Relaxed structures: Mo2GeSi3

A uniaxial stress strained Mo2GeSi3 along [100]. Positive strain is tensile. Indices refer to the conventional cell of the ordered crystal (Amm2). On the tetragonal axes of the simpler crystal in which Si and Ge aren't told apart, [100] is of the type <110>. The atoms and the rest of the lattice relaxed, so that the only stress is the imposed one.

Mo2GeSi3 (Amm2), -0.8% uniaxial strain along [100], relaxed in r2SCAN (VASP):
{"group": "Amm2", "cell": {"a": 4.535, "b": 4.579, "c": 7.924}, "sites": [["Ge", "2b", 0.5, 0, 0.1658], ["Mo", "2a", 0, 0, 0.9961], ["Mo", "2b", 0.5, 0, 0.5005], ["Si", "2a", 0, 0, 0.3386], ["Si", "2a", 0, 0, 0.6637], ["Si", "2b", 0.5, 0, 0.8353]]}

Mo2GeSi3 (Amm2), -0.8% uniaxial strain along [100], relaxed in PBEsol (GPAW):
{"group": "Amm2", "cell": {"a": 4.517, "b": 4.56, "c": 7.93}, "sites": [["Ge", "2b", 0.5, 0, 0.1658], ["Mo", "2a", 0, 0, 0.9963], ["Mo", "2b", 0.5, 0, 0.5005], ["Si", "2a", 0, 0, 0.3382], ["Si", "2a", 0, 0, 0.6642], ["Si", "2b", 0.5, 0, 0.835]]}

Mo2GeSi3 (Amm2), +0.8% uniaxial strain along [100], relaxed in r2SCAN (VASP):
{"group": "Amm2", "cell": {"a": 4.608, "b": 4.571, "c": 7.903}, "sites": [["Ge", "2b", 0.5, 0, 0.1656], ["Mo", "2a", 0, 0, 0.9965], ["Mo", "2b", 0.5, 0, 0.5003], ["Si", "2a", 0, 0, 0.3385], ["Si", "2a", 0, 0, 0.6636], ["Si", "2b", 0.5, 0, 0.8355]]}

Mo2GeSi3 (Amm2), +0.8% uniaxial strain along [100], relaxed in PBEsol (GPAW):
{"group": "Amm2", "cell": {"a": 4.59, "b": 4.553, "c": 7.907}, "sites": [["Ge", "2b", 0.5, 0, 0.1657], ["Mo", "2a", 0, 0, 0.9967], ["Mo", "2b", 0.5, 0, 0.5003], ["Si", "2a", 0, 0, 0.3381], ["Si", "2a", 0, 0, 0.6641], ["Si", "2b", 0.5, 0, 0.8351]]}

Mo2GeSi3 (Amm2), +1.6% uniaxial strain along [100], relaxed in r2SCAN (VASP):
{"group": "Amm2", "cell": {"a": 4.645, "b": 4.568, "c": 7.894}, "sites": [["Ge", "2b", 0.5, 0, 0.1655], ["Mo", "2a", 0, 0, 0.9967], ["Mo", "2b", 0.5, 0, 0.5003], ["Si", "2a", 0, 0, 0.3385], ["Si", "2a", 0, 0, 0.6635], ["Si", "2b", 0.5, 0, 0.8356]]}

Mo2GeSi3 (Amm2), +1.6% uniaxial strain along [100], relaxed in PBEsol (GPAW):
{"group": "Amm2", "cell": {"a": 4.627, "b": 4.549, "c": 7.897}, "sites": [["Ge", "2b", 0.5, 0, 0.1656], ["Mo", "2a", 0, 0, 0.9969], ["Mo", "2b", 0.5, 0, 0.5003], ["Si", "2a", 0, 0, 0.338], ["Si", "2a", 0, 0, 0.6641], ["Si", "2b", 0.5, 0, 0.8352]]}

Mo2GeSi3 (Amm2), +1.6% uniaxial strain along [100], other dimensions held, relaxed in r2SCAN (VASP):
{"group": "Amm2", "cell": {"a": 4.645, "b": 4.575, "c": 7.914}, "sites": [["Ge", "2b", 0.5, 0, 0.1655], ["Mo", "2a", 0, 0, 0.9966], ["Mo", "2b", 0.5, 0, 0.5002], ["Si", "2a", 0, 0, 0.3386], ["Si", "2a", 0, 0, 0.6634], ["Si", "2b", 0.5, 0, 0.8357]]}

Mo2GeSi3 (Amm2), +1.6% uniaxial strain along [100], other dimensions held, relaxed in PBEsol (GPAW):
{"group": "Amm2", "cell": {"a": 4.627, "b": 4.557, "c": 7.918}, "sites": [["Ge", "2b", 0.5, 0, 0.1656], ["Mo", "2a", 0, 0, 0.9968], ["Mo", "2b", 0.5, 0, 0.5003], ["Si", "2a", 0, 0, 0.3382], ["Si", "2a", 0, 0, 0.664], ["Si", "2b", 0.5, 0, 0.8353]]}
